Crystal record: Sr4TeSe3 (Imma)

This crystal was modelled from Sr4SSe3 (P4/mmm) by replacing S by Te, then rearranging the Te and Se atoms into a pattern of space group Imma.

We optimised the atoms and lattice with plane-wave HSE06 in VASP, keeping the symmetry. For comparison we relaxed it with r2SCAN (VASP) and the machine-learned potential PET-MAD-S 1.6+D3(BJ).

Computing times, on virtual CPUs of a shared Intel Xeon server
Method | k-points | One run
HSE06 (VASP) | 2×2×2 | not given
r2SCAN (VASP) | 4×4×4 | not given
MS0 (VASP) | 4×4×4 | not given
GLLB-SC (GPAW) | 4×4×4 | 18 min on 4 CPUs
DD-r2SCANH (VASP) | 2×2×2 | not given
PET-MAD-S 1.6+D3(BJ) | n/a | under 1 s on 1 CPU
One run is the wall time to compute the 16-atom cell from scratch, at fixed geometry with those k-points, plus any analysis of its bands, orbitals and charges, which differs between methods. One run of DD-r2SCANH (VASP) leaves out the run for its permittivity. Semilocal runs correct the energies, forces and stresses of HSE06 (VASP) for a coarse k-mesh, and a single run's time leaves them out.

Spin-orbit coupling is left out of the properties listed below, though the crystal holds Te. The HSE06 k-mesh is coarse, which can put its gap about 0.1 eV off.

data_Sr4TeSe3
_symmetry_space_group_name_H-M 'Imma'
_symmetry_Int_Tables_number 74
_cell_length_a 6.392
_cell_length_b 6.395
_cell_length_c 25.478
_cell_angle_alpha 90
_cell_angle_beta 90
_cell_angle_gamma 90
loop_
_atom_site_label
_atom_site_fract_x
_atom_site_fract_y
_atom_site_fract_z
Te1 0 0.25 0.1873
Se1 0 0.25 0.6865
Se2 0 0.25 0.4401
Se3 0 0.75 0.0634
Sr1 0 0.25 0.0577
Sr2 0 0.25 0.5633
Sr3 0 0.25 0.3181
Sr4 0 0.75 0.1886

Property | HSE06 | r2SCAN | PET-MAD-S 1.6+D3(BJ)
Band gap (eV) | 2.83 | 2.43 | n/a
Formation energy (eV/atom) | −2.163 | −2.268 | −2.329
Volume per atom (Å³) | 32.55 | 32.69 | 31.87
Bulk modulus (GPa) | n/a | n/a | 43

In HSE06 the gap is direct in this ordered cell; the valence edge is mainly Te p and Se p; the conduction edge is mainly Sr d. GLLB-SC in the program GPAW disagrees on the band gap, giving 4.02 eV.

At 0 K, PET-MAD-S 1.6+D3(BJ) finds no imaginary vibration in a supercell of 64 atoms.